Relaxed structures: TiHf2NbSi4

Shear strain was applied to TiHf2NbSi4 between [010] and [001]. The strain is the decrease of the right angle between them, in hundredths of a radian. Indices refer to the conventional cell of the ordered crystal (Pmmm). Only the atoms relaxed in the strained cells.

TiHf2NbSi4 (Pmmm), +1.2% shear strain between [010] and [001], relaxed in PBEsol (VASP):
{"group": "P2/m", "cell": {"a": 4.539, "b": 3.709, "c": 7.55, "beta": 90.69}, "sites": [["Hf", "1a", 0, 0, 0], ["Hf", "1e", 0.5, 0.5, 0], ["Nb", "1c", 0, 0, 0.5], ["Si", "2m", 0.4991, 0, 0.2627], ["Si", "2n", 0.0025, 0.5, 0.2575], ["Ti", "1h", 0.5, 0.5, 0.5]]}

TiHf2NbSi4 (Pmmm), +2.4% shear strain between [010] and [001], relaxed in PBEsol (VASP):
{"group": "P2/m", "cell": {"a": 4.539, "b": 3.709, "c": 7.55, "beta": 91.38}, "sites": [["Hf", "1a", 0, 0, 0], ["Hf", "1e", 0.5, 0.5, 0], ["Nb", "1c", 0, 0, 0.5], ["Si", "2m", 0.4982, 0, 0.2627], ["Si", "2n", 0.005, 0.5, 0.2575], ["Ti", "1h", 0.5, 0.5, 0.5]]}

TiHf2NbSi4 (Pmmm), +3.6% shear strain between [010] and [001], relaxed in PBEsol (VASP):
{"group": "P2/m", "cell": {"a": 4.539, "b": 3.709, "c": 7.551, "beta": 92.06}, "sites": [["Hf", "1a", 0, 0, 0], ["Hf", "1e", 0.5, 0.5, 0], ["Nb", "1c", 0, 0, 0.5], ["Si", "2m", 0.4975, 0, 0.2628], ["Si", "2n", 0.007, 0.5, 0.2574], ["Ti", "1h", 0.5, 0.5, 0.5]]}
